Relaxed structures: YLuV2Se8

Biaxial strain was applied to YLuV2Se8 in the (001) plane. Positive strain is tensile. The atoms and the rest of the lattice relaxed, so that the only stress is the imposed one.

YLuV2Se8 (I-4), relaxed in r2SCAN (our DFT code):
{"group": "I-4", "cell": {"a": 6.391, "c": 14.548}, "sites": [["Lu", "2d", 0, 0.5, 0.75], ["Se", "8g", 0.145, 0.7286, 0.5807], ["Se", "8g", 0.1487, 0.2248, 0.1724], ["V", "2b", 0, 0, 0.5], ["V", "2c", 0, 0.5, 0.25], ["Y", "2a", 0, 0, 0]]}

YLuV2Se8 (I-4), relaxed in BLYP (VASP):
{"group": "I-4", "cell": {"a": 6.529, "c": 15.036}, "sites": [["Lu", "2d", 0, 0.5, 0.75], ["Se", "8g", 0.1451, 0.728, 0.5788], ["Se", "8g", 0.148, 0.2248, 0.1736], ["V", "2b", 0, 0, 0.5], ["V", "2c", 0, 0.5, 0.25], ["Y", "2a", 0, 0, 0]]}

YLuV2Se8 (I-4), relaxed in TM (VASP):
{"group": "I-4", "cell": {"a": 6.366, "c": 14.42}, "sites": [["Lu", "2d", 0, 0.5, 0.75], ["Se", "8g", 0.1461, 0.7278, 0.582], ["Se", "8g", 0.1496, 0.2235, 0.1714], ["V", "2b", 0, 0, 0.5], ["V", "2c", 0, 0.5, 0.25], ["Y", "2a", 0, 0, 0]]}

YLuV2Se8 (I-4), -0.75% biaxial strain in the (001) plane, relaxed in r2SCAN (our DFT code):
{"group": "I-4", "cell": {"a": 6.343, "c": 14.683}, "sites": [["Lu", "2d", 0, 0.5, 0.75], ["Se", "8g", 0.1456, 0.7286, 0.5809], ["Se", "8g", 0.1492, 0.2244, 0.1723], ["V", "2b", 0, 0, 0.5], ["V", "2c", 0, 0.5, 0.25], ["Y", "2a", 0, 0, 0]]}

YLuV2Se8 (I-4), -0.75% biaxial strain in the (001) plane, relaxed in PBEsol (our DFT code):
{"group": "I-4", "cell": {"a": 6.275, "c": 14.438}, "sites": [["Lu", "2d", 0, 0.5, 0.75], ["Se", "8g", 0.1438, 0.7256, 0.5825], ["Se", "8g", 0.1467, 0.22, 0.1713], ["V", "2b", 0, 0, 0.5], ["V", "2c", 0, 0.5, 0.25], ["Y", "2a", 0, 0, 0]]}

YLuV2Se8 (I-4), -0.75% biaxial strain in the (001) plane, relaxed in BLYP (VASP):
{"group": "I-4", "cell": {"a": 6.478, "c": 15.204}, "sites": [["Lu", "2d", 0, 0.5, 0.75], ["Se", "8g", 0.1461, 0.728, 0.5787], ["Se", "8g", 0.1488, 0.2245, 0.1736], ["V", "2b", 0, 0, 0.5], ["V", "2c", 0, 0.5, 0.25], ["Y", "2a", 0, 0, 0]]}

YLuV2Se8 (I-4), -0.75% biaxial strain in the (001) plane, relaxed in TM (VASP):
{"group": "I-4", "cell": {"a": 6.319, "c": 14.533}, "sites": [["Lu", "2d", 0, 0.5, 0.75], ["Se", "8g", 0.1465, 0.7279, 0.5824], ["Se", "8g", 0.1497, 0.223, 0.1712], ["V", "2b", 0, 0, 0.5], ["V", "2c", 0, 0.5, 0.25], ["Y", "2a", 0, 0, 0]]}

YLuV2Se8 (I-4), +0.75% biaxial strain in the (001) plane, relaxed in r2SCAN (our DFT code):
{"group": "I-4", "cell": {"a": 6.439, "c": 14.42}, "sites": [["Lu", "2d", 0, 0.5, 0.75], ["Se", "8g", 0.1445, 0.7286, 0.5805], ["Se", "8g", 0.1484, 0.2253, 0.1725], ["V", "2b", 0, 0, 0.5], ["V", "2c", 0, 0.5, 0.25], ["Y", "2a", 0, 0, 0]]}

YLuV2Se8 (I-4), +0.75% biaxial strain in the (001) plane, relaxed in PBEsol (our DFT code):
{"group": "I-4", "cell": {"a": 6.37, "c": 14.18}, "sites": [["Lu", "2d", 0, 0.5, 0.75], ["Se", "8g", 0.1436, 0.7256, 0.5818], ["Se", "8g", 0.1469, 0.2213, 0.1717], ["V", "2b", 0, 0, 0.5], ["V", "2c", 0, 0.5, 0.25], ["Y", "2a", 0, 0, 0]]}

YLuV2Se8 (I-4), +0.75% biaxial strain in the (001) plane, relaxed in BLYP (VASP):
{"group": "I-4", "cell": {"a": 6.576, "c": 14.891}, "sites": [["Lu", "2d", 0, 0.5, 0.75], ["Se", "8g", 0.1442, 0.728, 0.5788], ["Se", "8g", 0.1472, 0.2252, 0.1735], ["V", "2b", 0, 0, 0.5], ["V", "2c", 0, 0.5, 0.25], ["Y", "2a", 0, 0, 0]]}

YLuV2Se8 (I-4), +0.75% biaxial strain in the (001) plane, relaxed in TM (VASP):
{"group": "I-4", "cell": {"a": 6.414, "c": 14.29}, "sites": [["Lu", "2d", 0, 0.5, 0.75], ["Se", "8g", 0.1457, 0.7277, 0.5817], ["Se", "8g", 0.1495, 0.224, 0.1716], ["V", "2b", 0, 0, 0.5], ["V", "2c", 0, 0.5, 0.25], ["Y", "2a", 0, 0, 0]]}

YLuV2Se8 (I-4), +1.5% biaxial strain in the (001) plane, relaxed in r2SCAN (our DFT code):
{"group": "I-4", "cell": {"a": 6.487, "c": 14.296}, "sites": [["Lu", "2d", 0, 0.5, 0.75], ["Se", "8g", 0.1438, 0.7287, 0.5804], ["Se", "8g", 0.1479, 0.2259, 0.1725], ["V", "2b", 0, 0, 0.5], ["V", "2c", 0, 0.5, 0.25], ["Y", "2a", 0, 0, 0]]}

YLuV2Se8 (I-4), +1.5% biaxial strain in the (001) plane, relaxed in PBEsol (our DFT code):
{"group": "I-4", "cell": {"a": 6.417, "c": 14.055}, "sites": [["Lu", "2d", 0, 0.5, 0.75], ["Se", "8g", 0.1434, 0.7258, 0.5815], ["Se", "8g", 0.147, 0.2222, 0.1718], ["V", "2b", 0, 0, 0.5], ["V", "2c", 0, 0.5, 0.25], ["Y", "2a", 0, 0, 0]]}

YLuV2Se8 (I-4), +1.5% biaxial strain in the (001) plane, relaxed in BLYP (VASP):
{"group": "I-4", "cell": {"a": 6.625, "c": 14.746}, "sites": [["Lu", "2d", 0, 0.5, 0.75], ["Se", "8g", 0.1433, 0.7281, 0.5788], ["Se", "8g", 0.1464, 0.2258, 0.1734], ["V", "2b", 0, 0, 0.5], ["V", "2c", 0, 0.5, 0.25], ["Y", "2a", 0, 0, 0]]}

YLuV2Se8 (I-4), +1.5% biaxial strain in the (001) plane, relaxed in TM (VASP):
{"group": "I-4", "cell": {"a": 6.462, "c": 14.173}, "sites": [["Lu", "2d", 0, 0.5, 0.75], ["Se", "8g", 0.1453, 0.7276, 0.5813], ["Se", "8g", 0.1493, 0.2246, 0.1717], ["V", "2b", 0, 0, 0.5], ["V", "2c", 0, 0.5, 0.25], ["Y", "2a", 0, 0, 0]]}

YLuV2Se8 (I-4), +1.5% biaxial strain in the (001) plane, other dimensions held, relaxed in r2SCAN (our DFT code):
{"group": "I-4", "cell": {"a": 6.487, "c": 14.549}, "sites": [["Lu", "2d", 0, 0.5, 0.75], ["Se", "8g", 0.1436, 0.7289, 0.5798], ["Se", "8g", 0.1476, 0.2259, 0.1731], ["V", "2b", 0, 0, 0.5], ["V", "2c", 0, 0.5, 0.25], ["Y", "2a", 0, 0, 0]]}

YLuV2Se8 (I-4), +1.5% biaxial strain in the (001) plane, other dimensions held, relaxed in PBEsol (our DFT code):
{"group": "I-4", "cell": {"a": 6.417, "c": 14.307}, "sites": [["Lu", "2d", 0, 0.5, 0.75], ["Se", "8g", 0.1424, 0.7257, 0.581], ["Se", "8g", 0.1458, 0.2217, 0.1723], ["V", "2b", 0, 0, 0.5], ["V", "2c", 0, 0.5, 0.25], ["Y", "2a", 0, 0, 0]]}

YLuV2Se8 (I-4), +1.5% biaxial strain in the (001) plane, other dimensions held, relaxed in BLYP (VASP):
{"group": "I-4", "cell": {"a": 6.625, "c": 15.054}, "sites": [["Lu", "2d", 0, 0.5, 0.75], ["Se", "8g", 0.1441, 0.7287, 0.5779], ["Se", "8g", 0.1472, 0.2261, 0.1743], ["V", "2b", 0, 0, 0.5], ["V", "2c", 0, 0.5, 0.25], ["Y", "2a", 0, 0, 0]]}

YLuV2Se8 (I-4), +1.5% biaxial strain in the (001) plane, other dimensions held, relaxed in TM (VASP):
{"group": "I-4", "cell": {"a": 6.462, "c": 14.419}, "sites": [["Lu", "2d", 0, 0.5, 0.75], ["Se", "8g", 0.1447, 0.7278, 0.5809], ["Se", "8g", 0.1485, 0.2244, 0.1722], ["V", "2b", 0, 0, 0.5], ["V", "2c", 0, 0.5, 0.25], ["Y", "2a", 0, 0, 0]]}
